Crystal record: ScCr4P2 (P42/mnm)

The starting structure is that of ScFe4P2 (P42/mnm), with Fe replaced by Cr.

Method
VASP relaxed the atoms and the lattice in PBE, with PBE PAW potentials (P, Sc_sv, Cr_pv), a 520 eV cutoff, Gaussian smearing of 0.1 eV and 4×4×7 k-points along the computed cell's own vectors. The spins are collinear and spin–orbit coupling is left out, so no moment has an orbital part. An atom's moment is the part within a sphere round it, so the atoms' moments needn't add up to the cell's.

Computing times, on virtual CPUs of a shared server
Method | k-points | Work | Runs | Total CPU time
PBE (VASP) | 4×4×7 | 1 cell of 14 atoms, relaxed | 6 | 7.9 h
A total includes any relaxation, mostly from another method's geometry, and further runs for band edges, spin states, other properties or references, whose cells and meshes can differ.

A machine-learned potential finds that the relaxed structure, once disturbed, distorts and gains about 26 meV per atom or more. The PBE formation energy is against the pure elements, each relaxed by the same method, and has no fitted corrections. In a test on known compounds, such values lay typically 0.05 eV per atom from measured enthalpies, and over 0.18 in one case of ten. It doesn't show whether the crystal is stable against other compounds.

Structure
The crystal is tetragonal (P42/mnm). Its 14-atom cell in extended XYZ format, in Å:
14
Lattice="6.8454 0 0 0 6.8454 0 0 0 3.8508" pbc="T T T"
P 5.431 1.414 0
P 4.837 4.837 1.925
P 2.008 2.008 1.925
P 1.414 5.431 0
Sc 0 0 1.925
Sc 3.423 3.423 0
Cr 2.366 0.671 0
Cr 4.094 1.057 1.925
Cr 2.751 5.789 1.925
Cr 4.48 6.174 0
Cr 1.057 4.094 1.925
Cr 5.789 2.751 1.925
Cr 0.671 2.366 0
Cr 6.174 4.48 0

Spin moments in μB, in the same order of atoms:
PBE: 0.00 0.00 0.00 0.00 0.00 0.00 0.00 0.00 0.00 0.00 0.00 0.00 0.00 0.00

Results
Net spin moment of the 14-atom cell: PBE gives 0.00 μB
Formation energy: PBE gives −0.578 eV/atom
Volume: PBE gives 12.89 Å³ per atom

In PBE the state given has no atom with a moment of 0.1 μB or more, and no gap or one of under 0.1 eV. Its spins started with sizes of 3 μB on Cr. The crystal was first relaxed from a start with parallel spins, and two other patterns of signs were then tried at that geometry. Both ended with much the same moments as the first. An order that wasn't tried may lie lower. The relaxation kept the symmetry of the atoms and their starting spins. Any distortions of under 0.02 Å were then averaged out.